Relaxed structures: CoFe

A uniaxial stress strained CoFe along [111]. Positive strain is tensile. The atoms and the rest of the lattice relaxed, so that the only stress is the imposed one.

CoFe (Pm-3m), +1% uniaxial strain along [111], spin-polarized, relaxed in PBEsol (VASP):
{"group": "R-3m", "cell": {"a": 3.947, "c": 4.893}, "sites": [["Co", "3b", 0, 0, 0.5], ["Fe", "3a", 0, 0, 0]]}

CoFe (Pm-3m), +2% uniaxial strain along [111], spin-polarized, relaxed in PBEsol (VASP):
{"group": "R-3m", "cell": {"a": 3.939, "c": 4.942}, "sites": [["Co", "3b", 0, 0, 0.5], ["Fe", "3a", 0, 0, 0]]}

CoFe (Pm-3m), +3% uniaxial strain along [111], spin-polarized, relaxed in PBEsol (VASP):
{"group": "R-3m", "cell": {"a": 3.93, "c": 4.99}, "sites": [["Co", "3b", 0, 0, 0.5], ["Fe", "3a", 0, 0, 0]]}

CoFe (Pm-3m), +3% uniaxial strain along [111], other dimensions held, spin-polarized, relaxed in PBEsol (VASP):
{"group": "R-3m", "cell": {"a": 3.956, "c": 4.99}, "sites": [["Co", "3b", 0, 0, 0.5], ["Fe", "3a", 0, 0, 0]]}
